SrCaNBr (P2/m)

SrCaNBr was derived from Sr2NBr (R-3m) by replacing 50% of the Sr by Ca in an ordered pattern.

The geometry is from PBEsol (VASP, 520 eV cutoff) under symmetry constraints. Single-point runs followed with the hybrid HSE06@PBE (GPAW). Values from the machine-learned potential PET-OMAD-S follow a separate relaxation.

Computing times, on virtual CPUs of a shared Intel Xeon server
Method | k-points | One run
PBEsol (VASP) | 7×4×4 | not given
r2SCAN+D4 (VASP) | 7×4×4 | not given
HSE06@PBE (GPAW) | 4×3×2 | 2.8 min on 4 CPUs
PET-OMAD-S | n/a | under 1 s on 1 CPU
One run is the wall time to compute the 8-atom cell from scratch, at fixed geometry with those k-points, plus any analysis of its bands, orbitals and charges, which differs between methods.

The formation energy's elemental references include the Br2 molecule. The thermal expansion is from quasi-harmonic theory to first order, for the perfect crystal. Against 85 measured crystals, PBEsol's mean coefficient was typically 8% off in insulators and 12% in metals, mostly too low, and one time in ten a quarter off or more. The phonons were computed in supercells, with k-meshes of their own. The learned potential's expansion is only a rough guide: typically 10% off PBEsol's, and at times a third or more.

The crystal is monoclinic, P2/m (No. 10), with a = 6.549 Å, b = 3.787 Å, c = 7.445 Å, β = 107.1°. Its sites are N 1f (0, 1/2, 1/2), 1g (1/2, 0, 1/2); Br 1a (0, 0, 0), 1e (1/2, 1/2, 0); Sr 2m (0.229, 0, 0.690); Ca 2n (0.275, 1/2, 0.333).

At 0 K, PBEsol finds no imaginary vibration at the zone centre. Its PBEsol energy of mixing from Sr2NBr and Ca2NBr in the R-3m structure is +25 meV/atom.

Property | PBEsol | HSE06@PBE | PET-OMAD-S
Band gap (eV) | 1.92 | 3.24 | n/a
Formation energy (eV/atom) | −1.473 | n/a | −1.473
Volume per atom (Å³) | 22.06 | n/a | 21.96
Mean linear thermal expansion coefficient at 300 K (10⁻⁶/K) | 17.2 | n/a | 18.1

In PBEsol the gap is direct in this ordered cell; the valence edge is mainly N p; the conduction edge is mainly Ca d and Sr d.